Relaxed structures: MgZrIrIn

In MgZrIrIn, every Ir atom was replaced by Co or Rh. Each began in the structure of MgZrIrIn, and the atoms and the lattice relaxed within its symmetry.

MgZrIrIn (F-43m), relaxed in PBEsol (Quantum ESPRESSO):
{"group": "F-43m", "cell": {"a": 6.553}, "sites": [["In", "4d", 0.25, 0.25, 0.75], ["Ir", "4b", 0, 0, 0.5], ["Mg", "4a", 0, 0, 0], ["Zr", "4c", 0.25, 0.25, 0.25]]}

MgZrIrIn (F-43m), relaxed in optB86b-vdW (VASP):
{"group": "F-43m", "cell": {"a": 6.594}, "sites": [["In", "4d", 0.25, 0.25, 0.75], ["Ir", "4b", 0, 0, 0.5], ["Mg", "4a", 0, 0, 0], ["Zr", "4c", 0.25, 0.25, 0.25]]}

MgZrIrIn (F-43m), relaxed in r2SCAN+rVV10 (our DFT code):
{"group": "F-43m", "cell": {"a": 6.576}, "sites": [["In", "4d", 0.25, 0.25, 0.75], ["Ir", "4b", 0, 0, 0.5], ["Mg", "4a", 0, 0, 0], ["Zr", "4c", 0.25, 0.25, 0.25]]}

MgZrIrIn (F-43m), relaxed in HSEsol (our DFT code):
{"group": "F-43m", "cell": {"a": 6.528}, "sites": [["In", "4d", 0.25, 0.25, 0.75], ["Ir", "4b", 0, 0, 0.5], ["Mg", "4a", 0, 0, 0], ["Zr", "4c", 0.25, 0.25, 0.25]]}

MgZrCoIn (F-43m), relaxed in optB86b-vdW (VASP):
{"group": "F-43m", "cell": {"a": 6.47}, "sites": [["Co", "4b", 0, 0, 0.5], ["In", "4d", 0.25, 0.25, 0.75], ["Mg", "4a", 0, 0, 0], ["Zr", "4c", 0.25, 0.25, 0.25]]}

MgZrCoIn (F-43m), relaxed in r2SCAN+rVV10 (our DFT code):
{"group": "F-43m", "cell": {"a": 6.451}, "sites": [["Co", "4b", 0, 0, 0.5], ["In", "4d", 0.25, 0.25, 0.75], ["Mg", "4a", 0, 0, 0], ["Zr", "4c", 0.25, 0.25, 0.25]]}

MgZrCoIn (F-43m), relaxed in HSEsol (our DFT code):
{"group": "F-43m", "cell": {"a": 6.392}, "sites": [["Co", "4b", 0, 0, 0.5], ["In", "4d", 0.25, 0.25, 0.75], ["Mg", "4a", 0, 0, 0], ["Zr", "4c", 0.25, 0.25, 0.25]]}

MgZrCoIn (F-43m), relaxed in HSE06 (VASP):
{"group": "F-43m", "cell": {"a": 6.45}, "sites": [["Co", "4b", 0, 0, 0.5], ["In", "4d", 0.25, 0.25, 0.75], ["Mg", "4a", 0, 0, 0], ["Zr", "4c", 0.25, 0.25, 0.25]]}

MgZrCoIn (F-43m), relaxed in LDA (SIESTA):
{"group": "F-43m", "cell": {"a": 6.369}, "sites": [["Co", "4b", 0, 0, 0.5], ["In", "4d", 0.25, 0.25, 0.75], ["Mg", "4a", 0, 0, 0], ["Zr", "4c", 0.25, 0.25, 0.25]]}

MgZrRhIn (F-43m), relaxed in PBEsol (Quantum ESPRESSO):
{"group": "F-43m", "cell": {"a": 6.553}, "sites": [["In", "4d", 0.25, 0.25, 0.75], ["Mg", "4a", 0, 0, 0], ["Rh", "4b", 0, 0, 0.5], ["Zr", "4c", 0.25, 0.25, 0.25]]}

MgZrRhIn (F-43m), relaxed in optB86b-vdW (VASP):
{"group": "F-43m", "cell": {"a": 6.591}, "sites": [["In", "4d", 0.25, 0.25, 0.75], ["Mg", "4a", 0, 0, 0], ["Rh", "4b", 0, 0, 0.5], ["Zr", "4c", 0.25, 0.25, 0.25]]}

MgZrRhIn (F-43m), relaxed in r2SCAN+rVV10 (our DFT code):
{"group": "F-43m", "cell": {"a": 6.577}, "sites": [["In", "4d", 0.25, 0.25, 0.75], ["Mg", "4a", 0, 0, 0], ["Rh", "4b", 0, 0, 0.5], ["Zr", "4c", 0.25, 0.25, 0.25]]}

MgZrRhIn (F-43m), relaxed in HSEsol (our DFT code):
{"group": "F-43m", "cell": {"a": 6.526}, "sites": [["In", "4d", 0.25, 0.25, 0.75], ["Mg", "4a", 0, 0, 0], ["Rh", "4b", 0, 0, 0.5], ["Zr", "4c", 0.25, 0.25, 0.25]]}

MgZrRhIn (F-43m), relaxed in HSE06 (VASP):
{"group": "F-43m", "cell": {"a": 6.579}, "sites": [["In", "4d", 0.25, 0.25, 0.75], ["Mg", "4a", 0, 0, 0], ["Rh", "4b", 0, 0, 0.5], ["Zr", "4c", 0.25, 0.25, 0.25]]}

MgZrRhIn (F-43m), relaxed in LDA (SIESTA):
{"group": "F-43m", "cell": {"a": 6.508}, "sites": [["In", "4d", 0.25, 0.25, 0.75], ["Mg", "4a", 0, 0, 0], ["Rh", "4b", 0, 0, 0.5], ["Zr", "4c", 0.25, 0.25, 0.25]]}

MgZrCoIn (F-43m), held on the lattice of MgZrIrIn, spin-polarized, relaxed in r2SCAN (our DFT code):
{"group": "F-43m", "cell": {"a": 6.597}, "sites": [["Co", "4b", 0, 0, 0.5], ["In", "4d", 0.25, 0.25, 0.75], ["Mg", "4a", 0, 0, 0], ["Zr", "4c", 0.25, 0.25, 0.25]]}

MgZrCoIn (F-43m), held on the lattice of MgZrIrIn, spin-polarized, relaxed in PBEsol (Quantum ESPRESSO):
{"group": "F-43m", "cell": {"a": 6.553}, "sites": [["Co", "4b", 0, 0, 0.5], ["In", "4d", 0.25, 0.25, 0.75], ["Mg", "4a", 0, 0, 0], ["Zr", "4c", 0.25, 0.25, 0.25]]}

MgZrCoIn (F-43m), held on the lattice of MgZrIrIn, spin-polarized, relaxed in optB86b-vdW (VASP):
{"group": "F-43m", "cell": {"a": 6.594}, "sites": [["Co", "4b", 0, 0, 0.5], ["In", "4d", 0.25, 0.25, 0.75], ["Mg", "4a", 0, 0, 0], ["Zr", "4c", 0.25, 0.25, 0.25]]}

MgZrCoIn (F-43m), held on the lattice of MgZrIrIn, spin-polarized, relaxed in r2SCAN+rVV10 (our DFT code):
{"group": "F-43m", "cell": {"a": 6.576}, "sites": [["Co", "4b", 0, 0, 0.5], ["In", "4d", 0.25, 0.25, 0.75], ["Mg", "4a", 0, 0, 0], ["Zr", "4c", 0.25, 0.25, 0.25]]}

MgZrCoIn (F-43m), held on the lattice of MgZrIrIn, spin-polarized, relaxed in LDA (SIESTA):
{"group": "F-43m", "cell": {"a": 6.508}, "sites": [["Co", "4b", 0, 0, 0.5], ["In", "4d", 0.25, 0.25, 0.75], ["Mg", "4a", 0, 0, 0], ["Zr", "4c", 0.25, 0.25, 0.25]]}
